Tetragonal NbPd4Zn from first principles

This crystal was derived from MoPd4Zn (P4/mmm) by replacing Mo by Nb.

Method
PBEsol: plane-wave DFT (our DFT code), gave the structure
HSE06: hybrid DFT (our DFT code), at the PBEsol geometry
r2SCAN: meta-GGA DFT (GPAW), at the PBEsol geometry
mTASK: meta-GGA DFT (VASP), at the PBEsol geometry

Computing times, on virtual CPUs of a shared AMD EPYC server
Method | k-points | One run
PBEsol (our DFT code) | 13×13×3 | 36 s on 1 CPU
r2SCAN (GPAW) | 13×13×3 | not given
mTASK (VASP) | 13×13×3 | not given
HSE06 (our DFT code) | 11×11×3 | 54 s on 4 CPUs
HSE12s (our DFT code) | 11×11×3 | 46 s on 4 CPUs
One run is the wall time to compute the 6-atom cell from scratch, at fixed geometry with those k-points, plus any analysis of its bands, orbitals and charges, which differs between methods.

HSE06 tends to make a metal's bands too wide and its moments too large, so a GGA is often nearer to measurement. mTASK is a more strongly nonlocal form of the meta-GGA TASK, made for the gaps of low-dimensional materials. The density of states is a broadened average over interpolated bands, and can be 20% or more from the value at the Fermi level itself.

Properties
Property | Method and value
Formation energy (eV/atom) | PBEsol gives −0.387
Volume per atom (Å³) | PBEsol gives 14.67
Bulk modulus (GPa) | PBEsol gives 192
Density of states at E_F (states/eV per atom) | PBEsol gives 0.63, HSE06 gives 0.46, r2SCAN gives 0.57, mTASK gives 0.53
Shear modulus (GPa) | PBEsol gives 64
Debye temperature from elasticity (K) | PBEsol gives 328
Highest phonon at Γ (cm⁻¹) | PBEsol gives 228

It has no band gap in PBEsol, and the states at the Fermi level are mainly Pd d and Nb d. It has none in HSE06 or HSE12s either. The machine-learned potential SevenNet-0 has no result, as it relaxes the crystal to another structure.

Stability
At 0 K, PBEsol finds no imaginary vibration at the zone centre.

Structure
data_NbPd4Zn
_symmetry_space_group_name_H-M 'P4/mmm'
_symmetry_Int_Tables_number 123
_cell_length_a 2.81
_cell_length_b 2.81
_cell_length_c 11.15
_cell_angle_alpha 90
_cell_angle_beta 90
_cell_angle_gamma 90
loop_
_atom_site_label
_atom_site_fract_x
_atom_site_fract_y
_atom_site_fract_z
Zn1 0.5 0.5 0.5
Nb1 0 0 0
Pd1 0 0 0.3511
Pd2 0.5 0.5 0.1736